Relaxed structures: Cu3PSe4

In Cu3PSe4, one Cu atom in 12 (site 1 of 2) was replaced by Ag, Cd or Pb. All runs used one cell of 32 atoms, in which the atoms and the lattice relaxed.

Cu3PSe4 (Pmn21), relaxed in r2SCAN+rVV10:
{"group": "Pmn2_1", "cell": {"a": 7.634, "b": 6.634, "c": 6.352}, "sites": [["Cu", "2a", 0, 0.8461, 0.9977], ["Cu", "4b", 0.2463, 0.6761, 0.4867], ["P", "2a", 0, 0.1725, 0.4965], ["Se", "2a", 0, 0.1787, 0.1395], ["Se", "2a", 0, 0.854, 0.6214], ["Se", "4b", 0.2434, 0.3367, 0.6145]]}

Ag substituting for Cu (site 1 of 2) in Cu3PSe4 (Pmn21), 1 in 12, relaxed in r2SCAN:
32
Lattice="0 -6.6688 6.4075 0 6.6721 6.411 -7.7611 0.0017 6.4092" pbc="T T T"
Se 0 -0.96 2.467
P 0 1.194 3.213
Se 0 -5.421 5.547
Se 0 1.388 5.451
Se -2.153 -2.323 5.604
Se -3.869 0.958 5.622
P -3.906 -1.165 6.416
Ag 0 -1.041 6.41
Cu -1.998 -4.551 6.504
Cu -2.003 2.167 6.497
Cu 0 5.698 6.47
Se -3.874 -1.187 8.699
Se -3.887 5.483 8.701
Se -1.892 -4.418 8.87
Se -1.873 2.222 8.879
Se -5.869 2.252 8.871
Se 0 -0.985 9.015
Cu -3.884 -5.641 9.618
Cu -5.833 -2.168 9.634
Cu -3.877 1.029 9.62
Cu -1.929 4.503 9.636
Cu -1.96 -2.172 9.727
P 0 1.151 9.679
Cu -5.802 4.499 9.729
Se -5.608 -2.321 12.013
Se -3.892 0.959 12.032
Se -1.967 -2.212 12.12
Se -5.794 4.458 12.121
P -3.855 -1.163 12.826
Cu -5.763 -4.549 12.914
Cu -5.758 2.169 12.907
Se -5.888 2.224 15.289

Ag substituting for Cu (site 1 of 2) in Cu3PSe4 (Pmn21), 1 in 12, relaxed in PBEsol:
32
Lattice="0 -6.6184 6.3569 0 6.6205 6.3591 -7.696 0.001 6.358" pbc="T T T"
Se 0 -0.982 2.428
P 0 1.176 3.181
Se 0 1.391 5.43
Se 0 -5.393 5.526
Se -2.097 -2.308 5.56
Se -3.841 0.976 5.564
P -3.868 -1.151 6.365
Ag 0 -1.002 6.354
Cu -1.994 2.144 6.449
Cu 0 5.637 6.404
Cu -1.978 -4.513 6.451
Se -3.842 -1.181 8.656
Se -3.854 5.438 8.657
Se -1.899 -4.376 8.796
Se -5.797 2.243 8.797
Se -1.88 2.214 8.806
Se 0 -1.008 8.921
Cu -3.85 -5.599 9.535
Cu -3.846 1.021 9.536
Cu -5.788 -2.151 9.563
P 0 1.134 9.598
Cu -1.908 4.469 9.564
Cu -1.939 -2.156 9.653
Cu -5.757 4.463 9.654
Se -5.599 -2.307 11.918
Se -3.855 0.977 11.922
Se -1.937 -2.214 12.02
Se -5.759 4.405 12.021
P -3.828 -1.15 12.723
Cu -5.718 -4.512 12.809
Cu -5.702 2.145 12.807
Se -5.816 2.215 15.164

Ag substituting for Cu (site 1 of 2) in Cu3PSe4 (Pmn21), 1 in 12, relaxed in r2SCAN+rVV10:
32
Lattice="0 -6.6337 6.3817 0 6.6389 6.3872 -7.7171 0.0026 6.3844" pbc="T T T"
Se 0 -0.958 2.451
P 0 1.188 3.2
Se 0 1.387 5.433
Se 0 -5.391 5.526
Se -2.134 -2.316 5.581
Se -3.847 0.956 5.593
P -3.883 -1.159 6.391
Ag 0 -1.03 6.381
Cu 0 5.668 6.443
Cu -1.99 -4.532 6.482
Cu -1.996 2.152 6.477
Se -3.852 -1.18 8.668
Se -3.865 5.456 8.67
Se -1.887 -4.389 8.834
Se -5.83 2.247 8.837
Se -1.867 2.216 8.845
Se 0 -0.984 8.971
Cu -3.861 -5.608 9.576
Cu -5.802 -2.151 9.601
Cu -3.856 1.028 9.579
P 0 1.145 9.64
Cu -1.915 4.485 9.604
Cu -1.948 -2.156 9.695
Cu -5.769 4.48 9.698
Se -5.583 -2.313 11.966
Se -3.87 0.959 11.977
Se -1.95 -2.204 12.073
Se -5.767 4.432 12.076
P -3.834 -1.156 12.776
Cu -5.728 -4.529 12.867
Cu -5.721 2.155 12.862
Se -5.85 2.219 15.229

Cd substituting for Cu (site 1 of 2) in Cu3PSe4 (Pmn21), 1 in 12, relaxed in r2SCAN:
32
Lattice="0 -6.702 6.4205 0 6.6914 6.4094 -7.829 -0.0053 6.4149" pbc="T T T"
Se 0 -1.017 2.471
P 0 1.192 3.157
Se 0 1.426 5.479
Se 0 -5.477 5.569
Se -2.177 -2.346 5.597
Se -3.905 0.977 5.627
P -3.962 -1.143 6.435
Cd 0 -1.026 6.429
Cu -1.995 -4.588 6.518
Cu -2.03 2.181 6.52
Cu 0 5.683 6.473
Se -3.909 -1.19 8.719
Se -3.92 5.507 8.714
Se -1.973 -4.461 8.884
Se -5.856 2.236 8.878
Se -1.976 2.221 8.889
Se 0 -1.033 9.067
Cu -3.909 -5.681 9.644
Cu -5.878 -2.193 9.622
Cu -3.92 1.016 9.639
Cu -1.951 4.504 9.616
Cu -1.995 -2.214 9.719
P 0 1.203 9.664
Cu -5.834 4.483 9.714
Se -5.652 -2.351 12.012
Se -3.924 0.972 12.042
Se -1.996 -2.23 12.118
Se -5.833 4.467 12.112
Cu -5.834 -4.594 12.933
P -3.867 -1.149 12.85
Cu -5.799 2.176 12.935
Se -5.853 2.216 15.304

Cd substituting for Cu (site 1 of 2) in Cu3PSe4 (Pmn21), 1 in 12, relaxed in PBEsol:
32
Lattice="0 -6.6371 6.367 0 6.6287 6.3582 -7.7764 -0.0042 6.3626" pbc="T T T"
Se 0 -1.024 2.427
P 0 1.177 3.124
Se 0 1.429 5.443
Se 0 -5.427 5.537
Se -2.141 -2.336 5.545
Se -3.882 1.004 5.578
P -3.934 -1.13 6.383
Cd 0 -1.009 6.37
Cu 0 5.623 6.4
Cu -1.977 -4.544 6.461
Cu -2.017 2.158 6.461
Se -3.886 -1.186 8.68
Se -3.891 5.447 8.676
Se -1.97 -4.411 8.809
Se -5.807 2.222 8.805
Se -1.97 2.206 8.813
Se 0 -1.039 8.989
Cu -5.85 -2.167 9.549
Cu -1.927 4.466 9.544
Cu -3.884 -5.629 9.57
Cu -1.978 -2.187 9.645
Cu -3.892 1.004 9.566
P 0 1.191 9.579
Cu -5.798 4.446 9.641
Se -5.636 -2.341 11.908
Se -3.894 0.999 11.94
Se -1.954 -2.22 12.016
Se -5.822 4.413 12.012
P -3.842 -1.134 12.745
Cu -5.799 -4.548 12.824
Cu -5.759 2.154 12.824
Se -5.806 2.202 15.176

Cd substituting for Cu (site 1 of 2) in Cu3PSe4 (Pmn21), 1 in 12, relaxed in r2SCAN+rVV10:
32
Lattice="0 -6.6626 6.3991 0 6.6442 6.3798 -7.7915 -0.0092 6.3894" pbc="T T T"
Se 0 -1.014 2.459
P 0 1.188 3.141
Se 0 1.42 5.456
Se 0 -5.439 5.554
Se -2.169 -2.338 5.572
Se -3.886 0.972 5.6
P -3.943 -1.138 6.413
Cd 0 -1.024 6.403
Cu 0 5.644 6.442
Cu -1.988 -4.563 6.498
Cu -2.022 2.162 6.494
Se -3.89 -1.194 8.688
Se -3.902 5.459 8.678
Se -5.815 2.217 8.842
Se -1.976 -4.437 8.851
Se -1.979 2.201 8.85
Se 0 -1.036 9.029
Cu -3.89 -5.656 9.613
Cu -5.855 -2.183 9.587
Cu -3.901 0.998 9.603
P 0 1.197 9.623
Cu -1.937 4.47 9.577
Cu -1.982 -2.203 9.685
Cu -5.81 4.45 9.675
Se -5.623 -2.348 11.961
Se -3.906 0.962 11.989
Se -1.983 -2.225 12.069
Se -5.809 4.429 12.06
P -3.849 -1.147 12.802
Cu -5.803 -4.572 12.887
Cu -5.769 2.153 12.883
Se -5.813 2.191 15.24

Pb substituting for Cu (site 1 of 2) in Cu3PSe4 (Pmn21), 1 in 12, relaxed in r2SCAN:
32
Lattice="0 -6.626 6.3929 0 6.616 6.3817 -8.0643 -0.005 6.3873" pbc="T T T"
Se 0 -0.985 2.546
P 0 1.255 3.189
Se -2.651 -2.461 5.434
Se 0 1.379 5.499
Se 0 -5.261 5.596
Se -4.028 0.975 5.625
Pb 0 -1.42 6.225
P -4.182 -1.144 6.391
Cu -2.065 2.159 6.468
Cu 0 5.734 6.507
Cu -2.067 -4.561 6.56
Se -4.026 -1.19 8.666
Se -4.039 5.431 8.66
Se -2.035 2.178 8.85
Se -2.073 -4.402 8.906
Se -5.991 2.219 8.901
Se 0 -0.971 9.088
Cu -6.06 -2.145 9.502
Cu -2.004 4.476 9.496
Cu -4.049 -5.604 9.606
Cu -4.015 1.017 9.601
P 0 1.257 9.639
Cu -2.036 -2.128 9.671
Cu -6.029 4.493 9.666
Se -5.413 -2.466 11.821
Se -4.036 0.97 12.012
Se -1.947 -2.128 12.098
Se -6.117 4.493 12.092
P -3.883 -1.149 12.778
Cu -5.997 -4.566 12.947
Cu -5.999 2.154 12.855
Se -6.029 2.172 15.237

Pb substituting for Cu (site 1 of 2) in Cu3PSe4 (Pmn21), 1 in 12, relaxed in PBEsol:
32
Lattice="0 -6.5742 6.3444 0 6.5338 6.3017 -8.0078 -0.0202 6.323" pbc="T T T"
Se 0 -0.978 2.499
P 0 1.258 3.163
Se -2.674 -2.505 5.361
Se 0 1.331 5.473
Se 0 -5.221 5.555
Se -4.006 0.995 5.578
Pb 0 -1.501 6.061
P -4.155 -1.136 6.34
Cu -2.046 2.138 6.385
Cu 0 5.667 6.409
Cu -2.031 -4.532 6.526
Se -4.005 -1.211 8.622
Se -4.003 5.343 8.601
Se -2.039 2.147 8.751
Se -5.933 2.182 8.829
Se -2.075 -4.372 8.85
Se 0 -1.01 8.929
Cu -6.044 -2.13 9.433
Cu -1.964 4.424 9.412
Cu -4.033 -5.58 9.543
Cu -3.975 0.974 9.521
P 0 1.219 9.507
Cu -2.008 -2.106 9.58
Cu -5.999 4.448 9.559
Se -5.333 -2.526 11.684
Se -4.002 0.975 11.901
Se -1.908 -2.137 11.974
Se -6.1 4.417 11.952
P -3.852 -1.157 12.663
Cu -5.962 2.118 12.708
Cu -5.977 -4.552 12.849
Se -5.969 2.127 15.074

Pb substituting for Cu (site 1 of 2) in Cu3PSe4 (Pmn21), 1 in 12, relaxed in r2SCAN+rVV10:
32
Lattice="0 -6.5752 6.3591 0 6.5679 6.3506 -8.0354 -0.0037 6.3549" pbc="T T T"
Se 0 -0.97 2.527
P 0 1.256 3.181
Se -2.664 -2.454 5.394
Se 0 1.331 5.487
Se 0 -5.201 5.562
Se -4.014 0.983 5.6
Pb 0 -1.479 6.175
P -4.173 -1.131 6.36
Cu -2.048 2.144 6.427
Cu -2.057 -4.528 6.536
Cu 0 5.707 6.472
Se -4.01 -1.187 8.627
Se -4.025 5.385 8.622
Se -2.029 2.169 8.801
Se -2.075 -4.367 8.87
Se -5.96 2.204 8.866
Se 0 -0.962 9.017
Cu -6.048 -2.114 9.459
Cu -1.987 4.458 9.455
Cu -4.044 -5.565 9.564
Cu -2.019 -2.099 9.624
Cu -3.991 1.006 9.559
P 0 1.259 9.578
Cu -6.016 4.472 9.62
Se -5.371 -2.458 11.749
Se -1.925 -2.105 12.034
Se -4.022 0.979 11.955
Se -6.11 4.466 12.03
P -3.863 -1.135 12.715
Cu -5.987 2.141 12.782
Cu -5.979 -4.532 12.891
Se -6.007 2.165 15.156
